NbW2TiSe8 (P3m1)

NbW2TiSe8 was built from NbW2ReSe8 (P3m1; itself made from WSe2 by substitution) by replacing Re by Ti.

Method
PBE+D3(BJ): plane-wave DFT (VASP), gave the structure
r2SCAN: meta-GGA DFT (VASP), at the PBE+D3(BJ) geometry

Computing times, on virtual CPUs of a shared server
Method | k-points | One run
PBE+D3(BJ) (VASP) | 10×10×1 | 3.3 min on 1 CPU
r2SCAN (VASP) | 10×10×1 | 32 min on 1 CPU
One run is the wall time to compute the 12-atom cell from scratch, at fixed geometry with those k-points, plus any analysis of its bands, orbitals and charges, which differs between methods.

The density of states is a broadened average over interpolated bands, and can be 20% or more from the value at the Fermi level itself.

Structure
{"space_group": "P3m1 (No. 156)", "abc_angstrom": [3.352, 3.352, 25.253], "angles": [90, 90, 120], "sites": [["Se", "1a", 0, 0, 0.4433], ["Se", "1b", 0.3333, 0.6667, 0.1907], ["Se", "1a", 0, 0, 0.308], ["Se", "1b", 0.3333, 0.6667, 0.0593], ["Se", "1a", 0, 0, 0.9398], ["Se", "1b", 0.3333, 0.6667, 0.6902], ["Se", "1a", 0, 0, 0.8084], ["Se", "1b", 0.3333, 0.6667, 0.5603], ["Nb", "1b", 0.3333, 0.6667, 0.3758], ["W", "1a", 0, 0, 0.125], ["W", "1b", 0.3333, 0.6667, 0.8741], ["Ti", "1a", 0, 0, 0.6251]]}

Properties
Property | Method and value
Formation energy (eV/atom) | PBE+D3(BJ) gives −0.724
Volume per atom (Å³) | PBE+D3(BJ) gives 20.47
Density of states within 0.4 eV of E_F (states/eV per atom) | PBE+D3(BJ) gives 0.35, r2SCAN gives 0.30

It has no band gap in PBE+D3(BJ), and the states at the Fermi level are mainly Nb d and Se p.